Relaxed structures: Na2LiSc3S6

Hydrostatic pressure was applied to Na2LiSc3S6. The atoms and the lattice relaxed at each pressure.

Na2LiSc3S6 (P2/m), relaxed in RPBE (SIESTA):
{"group": "P2/m", "cell": {"a": 6.458, "b": 3.856, "c": 9.295, "beta": 92.82}, "sites": [["Li", "1a", 0, 0, 0], ["Na", "2m", 0.334, 0, 0.6734], ["S", "1c", 0, 0, 0.5], ["S", "1h", 0.5, 0.5, 0.5], ["S", "2m", 0.3209, 0, 0.1601], ["S", "2n", 0.158, 0.5, 0.8436], ["Sc", "1e", 0.5, 0.5, 0], ["Sc", "2n", 0.1662, 0.5, 0.3318]]}

Na2LiSc3S6 (P2/m), at 5 GPa, relaxed in PBE (VASP):
{"group": "P2/m", "cell": {"a": 6.284, "b": 3.717, "c": 8.998, "beta": 91.97}, "sites": [["Li", "1a", 0, 0, 0], ["Na", "2m", 0.3336, 0, 0.6742], ["S", "1c", 0, 0, 0.5], ["S", "1h", 0.5, 0.5, 0.5], ["S", "2m", 0.3209, 0, 0.16], ["S", "2n", 0.1563, 0.5, 0.8447], ["Sc", "1e", 0.5, 0.5, 0], ["Sc", "2n", 0.1666, 0.5, 0.3323]]}

Na2LiSc3S6 (P2/m), at 5 GPa, relaxed in RPBE (SIESTA):
{"group": "P2/m", "cell": {"a": 6.334, "b": 3.759, "c": 9.085, "beta": 92.26}, "sites": [["Li", "1a", 0, 0, 0], ["Na", "2m", 0.3338, 0, 0.6739], ["S", "1c", 0, 0, 0.5], ["S", "1h", 0.5, 0.5, 0.5], ["S", "2m", 0.3208, 0, 0.16], ["S", "2n", 0.1568, 0.5, 0.8445], ["Sc", "1e", 0.5, 0.5, 0], ["Sc", "2n", 0.1664, 0.5, 0.3321]]}

Na2LiSc3S6 (P2/m), at 10 GPa, relaxed in PBE (VASP):
{"group": "P2/m", "cell": {"a": 6.194, "b": 3.644, "c": 8.853, "beta": 91.69}, "sites": [["Li", "1a", 0, 0, 0], ["Na", "2m", 0.3333, 0, 0.6749], ["S", "1c", 0, 0, 0.5], ["S", "1h", 0.5, 0.5, 0.5], ["S", "2m", 0.3206, 0, 0.1598], ["S", "2n", 0.1553, 0.5, 0.8455], ["Sc", "1e", 0.5, 0.5, 0], ["Sc", "2n", 0.1668, 0.5, 0.3325]]}

Na2LiSc3S6 (P2/m), at 10 GPa, relaxed in RPBE (SIESTA):
{"group": "P2/m", "cell": {"a": 6.238, "b": 3.68, "c": 8.927, "beta": 91.88}, "sites": [["Li", "1a", 0, 0, 0], ["Na", "2m", 0.333, 0, 0.6747], ["S", "1c", 0, 0, 0.5], ["S", "1h", 0.5, 0.5, 0.5], ["S", "2m", 0.3208, 0, 0.1599], ["S", "2n", 0.1557, 0.5, 0.8453], ["Sc", "1e", 0.5, 0.5, 0], ["Sc", "2n", 0.1667, 0.5, 0.3323]]}

Na2LiSc3S6 (P2/m), at 20 GPa, relaxed in PBE (VASP):
{"group": "P2/m", "cell": {"a": 6.048, "b": 3.543, "c": 8.619, "beta": 91.23}, "sites": [["Li", "1a", 0, 0, 0], ["Na", "2m", 0.3329, 0, 0.6759], ["S", "1c", 0, 0, 0.5], ["S", "1h", 0.5, 0.5, 0.5], ["S", "2m", 0.3199, 0, 0.1595], ["S", "2n", 0.1536, 0.5, 0.8468], ["Sc", "1e", 0.5, 0.5, 0], ["Sc", "2n", 0.1671, 0.5, 0.3329]]}

Na2LiSc3S6 (P2/m), at 20 GPa, relaxed in RPBE (SIESTA):
{"group": "P2/m", "cell": {"a": 6.085, "b": 3.573, "c": 8.681, "beta": 91.39}, "sites": [["Li", "1a", 0, 0, 0], ["Na", "2m", 0.3328, 0, 0.6756], ["S", "1c", 0, 0, 0.5], ["S", "1h", 0.5, 0.5, 0.5], ["S", "2m", 0.3202, 0, 0.1596], ["S", "2n", 0.1543, 0.5, 0.8463], ["Sc", "1e", 0.5, 0.5, 0], ["Sc", "2n", 0.167, 0.5, 0.3327]]}
